Relaxed structures: WVSe2Te2

A uniaxial stress strained a sheet of WVSe2Te2 along a shortest lattice vector. Positive strain is tensile. The atoms and the rest of the lattice relaxed, so that the only stress is the imposed one.

A sheet of WVSe2Te2, +1.5% uniaxial strain along a shortest lattice vector, relaxed in PBEsol (GPAW):
6
Lattice="3.2853 0 0 0 6.0793 0 0 0 16.9053" pbc="T T F"
Se 0 4.356 6.487
Se 1.643 1.341 7.13
W 1.643 3.72 8.254
V 0 5.975 8.377
Te 0 2.201 9.919
Te 1.643 5.342 10.376

A sheet of WVSe2Te2, +3% uniaxial strain along a shortest lattice vector, relaxed in PBEsol (GPAW) (doubtful):
6
Lattice="3.3339 0 0 0 6.0622 0 0 0 16.9053" pbc="T T F"
Se 0 4.329 6.497
Se 1.667 1.331 7.151
W 1.667 3.71 8.25
V 0 5.956 8.377
Te 0 2.2 9.906
Te 1.667 5.344 10.362

A sheet of WVSe2Te2, +6% uniaxial strain along a shortest lattice vector, relaxed in PBEsol (GPAW) (doubtful):
6
Lattice="3.431 0 0 0 6.0264 0 0 0 16.9053" pbc="T T F"
Se 0 4.289 6.518
Se 1.715 1.305 7.18
W 1.715 3.687 8.237
V 0 5.922 8.382
Te 0 2.204 9.885
Te 1.715 5.329 10.341

A sheet of WVSe2Te2, +6% uniaxial strain along a shortest lattice vector, other dimensions held, relaxed in PBEsol (GPAW) (doubtful):
6
Lattice="3.431 0 0 0 6.0968 0 0 0 16.9053" pbc="T T F"
Se 0 4.346 6.525
Se 1.715 1.325 7.196
W 1.715 3.73 8.238
V 0 5.993 8.381
Te 0 2.224 9.871
Te 1.715 5.384 10.332
